Relaxed structures: BaCaF4

Biaxial strain was applied to BaCaF4 in the (001) plane. Positive strain is tensile. The atoms and the rest of the lattice relaxed, so that the only stress is the imposed one.

BaCaF4 (P4/mmm), unstable to distortion according to a learned potential, relaxed in r2SCAN (VASP):
{"group": "P4/mmm", "cell": {"a": 4.073, "c": 5.962}, "sites": [["Ba", "1d", 0.5, 0.5, 0.5], ["Ca", "1a", 0, 0, 0], ["F", "4i", 0, 0.5, 0.2232]]}

BaCaF4 (P4/mmm), unstable to distortion according to a learned potential, relaxed in LDA (SIESTA):
{"group": "P4/mmm", "cell": {"a": 3.974, "c": 5.828}, "sites": [["Ba", "1d", 0.5, 0.5, 0.5], ["Ca", "1a", 0, 0, 0], ["F", "4i", 0, 0.5, 0.2216]]}

BaCaF4 (P4/mmm), +1% biaxial strain in the (001) plane, relaxed in r2SCAN (VASP):
{"group": "P4/mmm", "cell": {"a": 4.114, "c": 5.92}, "sites": [["Ba", "1d", 0.5, 0.5, 0.5], ["Ca", "1a", 0, 0, 0], ["F", "4i", 0, 0.5, 0.2239]]}

BaCaF4 (P4/mmm), +1% biaxial strain in the (001) plane, relaxed in PBE (GPAW):
{"group": "P4/mmm", "cell": {"a": 4.176, "c": 5.982}, "sites": [["Ba", "1d", 0.5, 0.5, 0.5], ["Ca", "1a", 0, 0, 0], ["F", "4i", 0, 0.5, 0.2249]]}

BaCaF4 (P4/mmm), +1% biaxial strain in the (001) plane, relaxed in LDA (SIESTA):
{"group": "P4/mmm", "cell": {"a": 4.014, "c": 5.781}, "sites": [["Ba", "1d", 0.5, 0.5, 0.5], ["Ca", "1a", 0, 0, 0], ["F", "4i", 0, 0.5, 0.2222]]}

BaCaF4 (P4/mmm), +2% biaxial strain in the (001) plane, relaxed in r2SCAN (VASP):
{"group": "P4/mmm", "cell": {"a": 4.154, "c": 5.879}, "sites": [["Ba", "1d", 0.5, 0.5, 0.5], ["Ca", "1a", 0, 0, 0], ["F", "4i", 0, 0.5, 0.2247]]}

BaCaF4 (P4/mmm), +2% biaxial strain in the (001) plane, relaxed in PBE (GPAW):
{"group": "P4/mmm", "cell": {"a": 4.218, "c": 5.945}, "sites": [["Ba", "1d", 0.5, 0.5, 0.5], ["Ca", "1a", 0, 0, 0], ["F", "4i", 0, 0.5, 0.2257]]}

BaCaF4 (P4/mmm), +2% biaxial strain in the (001) plane, relaxed in LDA (SIESTA):
{"group": "P4/mmm", "cell": {"a": 4.054, "c": 5.734}, "sites": [["Ba", "1d", 0.5, 0.5, 0.5], ["Ca", "1a", 0, 0, 0], ["F", "4i", 0, 0.5, 0.2228]]}

BaCaF4 (P4/mmm), +3% biaxial strain in the (001) plane, relaxed in r2SCAN (VASP):
{"group": "P4/mmm", "cell": {"a": 4.195, "c": 5.84}, "sites": [["Ba", "1d", 0.5, 0.5, 0.5], ["Ca", "1a", 0, 0, 0], ["F", "4i", 0, 0.5, 0.2254]]}

BaCaF4 (P4/mmm), +3% biaxial strain in the (001) plane, relaxed in PBE (GPAW):
{"group": "P4/mmm", "cell": {"a": 4.259, "c": 5.909}, "sites": [["Ba", "1d", 0.5, 0.5, 0.5], ["Ca", "1a", 0, 0, 0], ["F", "4i", 0, 0.5, 0.2265]]}

BaCaF4 (P4/mmm), +3% biaxial strain in the (001) plane, relaxed in LDA (SIESTA):
{"group": "P4/mmm", "cell": {"a": 4.093, "c": 5.688}, "sites": [["Ba", "1d", 0.5, 0.5, 0.5], ["Ca", "1a", 0, 0, 0], ["F", "4i", 0, 0.5, 0.2236]]}

BaCaF4 (P4/mmm), +3% biaxial strain in the (001) plane, other dimensions held, relaxed in r2SCAN (VASP):
{"group": "P4/mmm", "cell": {"a": 4.195, "c": 5.962}, "sites": [["Ba", "1d", 0.5, 0.5, 0.5], ["Ca", "1a", 0, 0, 0], ["F", "4i", 0, 0.5, 0.2253]]}

BaCaF4 (P4/mmm), +3% biaxial strain in the (001) plane, other dimensions held, relaxed in PBE (GPAW):
{"group": "P4/mmm", "cell": {"a": 4.259, "c": 6.021}, "sites": [["Ba", "1d", 0.5, 0.5, 0.5], ["Ca", "1a", 0, 0, 0], ["F", "4i", 0, 0.5, 0.2264]]}

BaCaF4 (P4/mmm), +3% biaxial strain in the (001) plane, other dimensions held, relaxed in LDA (SIESTA):
{"group": "P4/mmm", "cell": {"a": 4.093, "c": 5.828}, "sites": [["Ba", "1d", 0.5, 0.5, 0.5], ["Ca", "1a", 0, 0, 0], ["F", "4i", 0, 0.5, 0.2236]]}
